Crystal record: AgNi2Au2Sn (Imm2)

AgNi2Au2Sn was derived from AgCu4Sn (F-43m) by replacing Cu by Ni, then replacing 50% of the Ni by Au in an ordered pattern.

Method
Structure relaxed by r2SCAN in our DFT code. Relaxed separately: the hybrid HSE06 (our DFT code), PBEsol (our DFT code) and the machine-learned potential PET-OMat-S.

Computing times, on virtual CPUs of a shared AMD EPYC server
Method | k-points | One run
r2SCAN (our DFT code) | 9×9×9 | 1.9 min on 1 CPU
PBEsol (our DFT code) | 9×9×9 | 86 s on 1 CPU
rMS-RPBEl (VASP) | 9×9×9 | not given
r2SCAN+rVV10 (our DFT code) | 9×9×9 | 65 s on 1 CPU
HSE06 (our DFT code) | 7×7×7 | 56 s on 6 CPUs
PET-OMat-S | n/a | under 1 s on 1 CPU
One run is the wall time to compute the 6-atom cell from scratch, at fixed geometry with those k-points, plus any analysis of its bands, orbitals and charges, which differs between methods.

A machine-learned potential finds that this structure, once disturbed, distorts and gains at least 61 meV per atom. The properties listed below are for a state with no moment on Ni. HSE06 tends to make a metal's bands too wide and its moments too large, so a GGA is often nearer to measurement. The density of states is a broadened average over interpolated bands, and can be 20% or more from the value at the Fermi level itself.

Structure
The crystal is orthorhombic (Imm2). Its primitive cell in POSCAR format:
AgNi2Au2Sn
1.0
0 3.9476 3.9476
3.4722 0.1649 3.7827
3.4722 3.7827 0.1649
Ni Au Ag Sn
2 2 1 1
Direct
0.3809 0.8664 0.3719
0.3809 0.3719 0.8664
0.3758 0.3699 0.3699
0.8844 0.3699 0.3699
0.0135 0.9865 0.9865
0.7145 0.7855 0.7855

Properties
Method | Formation energy (eV/atom) | Volume per atom (Å³) | Density of states within 0.4 eV of E_F (states/eV per atom)
r2SCAN | 0.124 | 16.53 | 0.72
HSE06 | 0.121 | 16.61 | 0.48
PBEsol | 0.062 | 16.11 | 0.78
PET-OMat-S | 0.048 | 16.98 | n/a

It has no band gap in r2SCAN, and the states at the Fermi level are mainly Ni d. It has none in HSE06 either.

Stability
At 0 K, r2SCAN finds it unstable, with imaginary vibration at the zone centre (down to 64i cm⁻¹). In r2SCAN it is unstable against its elements.